Relaxed structures: ScPt4Al3

Films of ScPt4Al3 with (11-20) faces were cut to different thicknesses. Each has the bulk's composition, and bare surfaces. Indices refer to the conventional cell of the ordered crystal (R-3m). The in-plane lattice was held at the bulk's, and all atoms relaxed.

ScPt4Al3 (R-3m), relaxed in PBEsol:
{"group": "R-3m", "cell": {"a": 4.291, "c": 23.13}, "sites": [["Al", "3b", 0, 0, 0.5], ["Al", "6c", 0, 0, 0.2514], ["Pt", "6c", 0, 0, 0.1309], ["Pt", "6c", 0, 0, 0.3943], ["Sc", "3a", 0, 0, 0]]}

The (11-20) surface of ScPt4Al3 (R-3m), 4.3 Å film, relaxed in r2SCAN:
16
Lattice="8.2754 0.0646 0 -2.2675 7.0558 0 0 0 15.1454" pbc="T T F"
Sc -1.134 3.528 6.348
Pt 7.096 0.812 6.542
Pt -1.088 6.308 6.542
Al 1.363 1.875 6.611
Pt 4.494 2.575 6.622
Pt 1.514 4.545 6.622
Al 4.645 5.245 6.611
Al 4.138 0.032 6.777
Al 3.004 3.56 8.369
Pt 2.648 1.017 8.523
Al 5.779 1.717 8.534
Al 0.229 5.403 8.534
Pt 3.36 6.103 8.523
Pt 0.046 2.78 8.603
Pt 5.962 4.34 8.603
Sc 0 0 8.797

The (11-20) surface of ScPt4Al3 (R-3m), 4.3 Å film, relaxed in PBEsol:
16
Lattice="8.0987 0.0006 0 -2.2737 7.0753 0 0 0 15.1454" pbc="T T F"
Sc -1.137 3.538 6.314
Al 4.049 0 6.58
Pt 6.897 0.759 6.627
Al 1.469 1.821 6.604
Pt 4.181 2.617 6.572
Pt 1.644 4.459 6.572
Al 4.356 5.255 6.604
Pt -1.072 6.317 6.627
Al 5.492 1.717 8.542
Pt 0.065 2.78 8.518
Pt 5.76 4.296 8.518
Al 0.332 5.359 8.542
Pt 2.781 0.921 8.574
Al 2.912 3.538 8.566
Pt 3.044 6.155 8.574
Sc 0 0 8.831

The (11-20) surface of ScPt4Al3 (R-3m), 6.4 Å film, relaxed in r2SCAN:
24
Lattice="8.2754 0.0646 0 -2.2675 7.0558 0 0 0 17.2908" pbc="T T F"
Sc -1.134 3.528 6.336
Al 4.138 0.032 6.466
Pt 6.573 0.776 6.568
Al 1.666 1.853 6.599
Al 4.341 5.267 6.599
Pt -0.565 6.345 6.568
Pt 4.35 2.738 6.677
Pt 1.658 4.382 6.677
Sc 0 0 8.645
Pt 2.991 0.99 8.645
Al 5.668 1.8 8.645
Pt 0.133 2.703 8.645
Al 3.004 3.56 8.645
Pt 5.875 4.417 8.645
Al 0.34 5.32 8.645
Pt 3.017 6.131 8.645
Pt 4.35 2.738 10.614
Pt 1.658 4.382 10.614
Pt 6.573 0.776 10.723
Al 1.666 1.853 10.692
Al 4.341 5.267 10.692
Pt -0.565 6.345 10.723
Al 4.138 0.032 10.824
Sc -1.134 3.528 10.955

The (11-20) surface of ScPt4Al3 (R-3m), 6.4 Å film, relaxed in PBEsol:
24
Lattice="8.0987 0.0006 0 -2.2737 7.0753 0 0 0 17.2908" pbc="T T F"
Sc -1.137 3.538 6.308
Al 4.049 0 6.514
Pt 6.575 0.755 6.571
Al 1.519 1.832 6.557
Al 4.305 5.244 6.557
Pt -0.75 6.321 6.571
Pt 4.222 2.667 6.686
Pt 1.603 4.409 6.686
Sc 0 0 8.645
Pt 2.823 0.957 8.645
Al 5.551 1.744 8.645
Pt 0.099 2.72 8.645
Al 2.912 3.538 8.645
Pt 5.726 4.356 8.645
Al 0.274 5.332 8.645
Pt 3.002 6.119 8.645
Pt 4.222 2.667 10.605
Pt 1.603 4.409 10.605
Pt 6.575 0.755 10.72
Al 1.519 1.832 10.734
Al 4.305 5.244 10.734
Pt -0.75 6.321 10.72
Al 4.049 0 10.777
Sc -1.137 3.538 10.983

The (11-20) surface of ScPt4Al3 (R-3m), 8.6 Å film, relaxed in r2SCAN:
32
Lattice="8.2754 0.0646 0 -2.2675 7.0558 0 0 0 19.4362" pbc="T T F"
Al 4.138 0.032 6.479
Pt 6.534 0.811 6.534
Al 1.749 1.823 6.524
Al 4.259 5.297 6.524
Pt -0.526 6.31 6.534
Pt 4.254 2.686 6.59
Sc -1.134 3.528 6.584
Pt 1.754 4.435 6.59
Sc 0 0 8.569
Al 5.599 1.814 8.611
Pt 0.598 2.726 8.648
Al 3.004 3.56 8.59
Pt 5.41 4.394 8.648
Al 0.409 5.307 8.611
Pt 2.95 0.912 8.743
Pt 3.057 6.209 8.743
Pt 4.191 2.681 10.693
Pt 1.817 4.439 10.693
Al 4.138 0.032 10.846
Pt 6.544 0.867 10.789
Al 1.542 1.779 10.825
Al 4.466 5.342 10.825
Pt -0.536 6.254 10.789
Sc -1.134 3.528 10.868
Pt 2.888 0.907 12.846
Pt 3.12 6.214 12.846
Sc 0 0 12.852
Al 5.393 1.769 12.912
Pt 0.607 2.782 12.902
Pt 5.4 4.339 12.902
Al 0.615 5.351 12.912
Al 3.004 3.56 12.957

The (11-20) surface of ScPt4Al3 (R-3m), 8.6 Å film, relaxed in PBEsol:
32
Lattice="8.0987 0.0006 0 -2.2737 7.0753 0 0 0 19.4362" pbc="T T F"
Al 4.049 0 6.511
Al 1.62 1.813 6.493
Sc -1.137 3.538 6.464
Al 4.205 5.263 6.493
Pt 6.589 0.758 6.555
Pt 4.17 2.61 6.627
Pt 1.655 4.466 6.627
Pt -0.764 6.318 6.555
Sc 0 0 8.637
Al 5.548 1.77 8.602
Pt 0.486 2.721 8.625
Al 2.912 3.538 8.606
Pt 5.339 4.355 8.625
Al 0.277 5.306 8.602
Pt 2.834 0.883 8.744
Pt 2.991 6.193 8.744
Pt 4.128 2.655 10.692
Pt 1.697 4.421 10.692
Al 4.049 0 10.83
Pt 6.476 0.817 10.812
Al 1.414 1.768 10.834
Sc -1.137 3.538 10.799
Al 4.411 5.308 10.834
Pt -0.651 6.259 10.812
Pt 2.791 0.928 12.809
Pt 3.033 6.148 12.809
Al 5.341 1.726 12.943
Pt 0.372 2.781 12.881
Al 2.912 3.538 12.925
Pt 5.453 4.295 12.881
Al 0.484 5.35 12.943
Sc 0 0 12.972

The (11-20) surface of ScPt4Al3 (R-3m), 10.7 Å film, relaxed in r2SCAN:
40
Lattice="8.2754 0.0646 0 -2.2675 7.0558 0 0 0 21.5816" pbc="T T F"
Al 4.138 0.032 6.497
Pt 6.52 0.801 6.523
Al 1.766 1.837 6.519
Al 4.242 5.284 6.519
Pt -0.512 6.32 6.523
Pt 4.245 2.683 6.603
Sc -1.134 3.528 6.625
Pt 1.763 4.438 6.603
Sc 0 0 8.497
Al 5.565 1.789 8.62
Pt 0.621 2.748 8.636
Pt 5.387 4.372 8.636
Al 0.443 5.331 8.62
Al 3.004 3.56 8.653
Pt 2.965 0.949 8.755
Pt 3.043 6.172 8.755
Al 4.138 0.032 10.791
Pt 6.532 0.864 10.791
Al 1.371 1.689 10.791
Pt 4.236 2.729 10.791
Sc -1.134 3.528 10.791
Pt 1.772 4.391 10.791
Al 4.637 5.431 10.791
Pt -0.524 6.256 10.791
Pt 2.965 0.949 12.826
Pt 3.043 6.172 12.826
Pt 0.621 2.748 12.946
Al 3.004 3.56 12.929
Pt 5.387 4.372 12.946
Al 5.565 1.789 12.962
Al 0.443 5.331 12.962
Sc 0 0 13.085
Pt 4.245 2.683 14.979
Sc -1.134 3.528 14.957
Pt 1.763 4.438 14.979
Al 4.138 0.032 15.085
Pt 6.52 0.801 15.058
Al 1.766 1.837 15.063
Al 4.242 5.284 15.063
Pt -0.512 6.32 15.058

The (11-20) surface of ScPt4Al3 (R-3m), 10.7 Å film, relaxed in PBEsol:
40
Lattice="8.0987 0.0006 0 -2.2737 7.0753 0 0 0 21.5816" pbc="T T F"
Al 4.049 0 6.486
Pt 6.496 0.752 6.526
Al 1.641 1.823 6.496
Sc -1.137 3.538 6.507
Al 4.184 5.253 6.496
Pt -0.671 6.324 6.526
Pt 4.162 2.635 6.625
Pt 1.663 4.441 6.625
Sc 0 0 8.553
Al 5.512 1.761 8.608
Pt 0.51 2.739 8.635
Pt 5.315 4.337 8.635
Al 0.313 5.315 8.608
Pt 2.863 0.918 8.738
Al 2.912 3.538 8.656
Pt 2.962 6.158 8.738
Al 4.049 0 10.791
Pt 6.425 0.814 10.791
Al 1.34 1.7 10.791
Pt 4.137 2.686 10.791
Sc -1.137 3.538 10.791
Pt 1.688 4.39 10.791
Al 4.485 5.376 10.791
Pt -0.6 6.262 10.791
Pt 2.863 0.918 12.844
Pt 2.962 6.158 12.844
Pt 0.51 2.739 12.947
Al 2.912 3.538 12.925
Pt 5.315 4.337 12.947
Sc 0 0 13.029
Al 5.512 1.761 12.974
Al 0.313 5.315 12.974
Pt 4.162 2.635 14.957
Pt 1.663 4.441 14.957
Al 4.049 0 15.095
Pt 6.496 0.752 15.056
Al 1.641 1.823 15.086
Sc -1.137 3.538 15.075
Al 4.184 5.253 15.086
Pt -0.671 6.324 15.056
